Sc4AsSe3 (I4/mmm)

The starting structure is a calculated one, made by putting other elements into a structure from the Materials Project or the Crystallography Open Database and relaxing it with the learned potential PET-OMat.

Method
r2SCAN: meta-GGA DFT (VASP), gave the structure
PBEsol: plane-wave DFT (GPAW), relaxed for itself
PET-OMat-S: machine-learned potential, relaxed for itself
vdW-DF2: plane-wave DFT (VASP), at the r2SCAN geometry

Computing times, on virtual CPUs of a shared Intel Xeon server
Method | k-points | One run
r2SCAN (VASP) | 10×10×10 | not given
r2SCAN (GPAW) | 10×10×10 | 50 min on 8 CPUs
PBEsol (GPAW) | 10×10×10 | 16 min on 8 CPUs
vdW-DF2 (VASP) | 10×10×10 | not given
PET-OMat-S | n/a | under 1 s on 1 CPU
One run is the wall time to compute the 8-atom cell from scratch, at fixed geometry with those k-points, plus any analysis of its bands, orbitals and charges, which differs between methods.

vdW-DF2 is the second nonlocal van der Waals functional, made for molecules. The density of states is a broadened average over interpolated bands, and can be 20% or more from the value at the Fermi level itself.

Structure
The crystal is tetragonal (I4/mmm). Its primitive cell in POSCAR format:
Sc4AsSe3
1.0
-2.733 2.733 5.492
2.733 -2.733 5.492
2.733 2.733 -5.492
Sc As Se
4 1 3
Direct
0.5 0 0.5
0 0.5 0.5
0.2394 0.2394 0
0.7606 0.7606 0
0 0 0
0.5 0.5 0
0.75 0.25 0.5
0.25 0.75 0.5

Properties
Method | Formation energy (eV/atom) | Volume per atom (Å³) | Bulk modulus (GPa) | Density of states at E_F (states/eV per atom)
r2SCAN | −1.799 | 20.51 | n/a | 0.48
PBEsol | −1.653 | 19.67 | n/a | 0.48
PET-OMat-S | −1.562 | 20.64 | 80 | n/a
vdW-DF2 | n/a | n/a | n/a | 0.55

It has no band gap in r2SCAN, and the states at the Fermi level are mainly Sc d.

Stability
At 0 K, PET-OMat-S finds no imaginary vibration in a supercell of 64 atoms.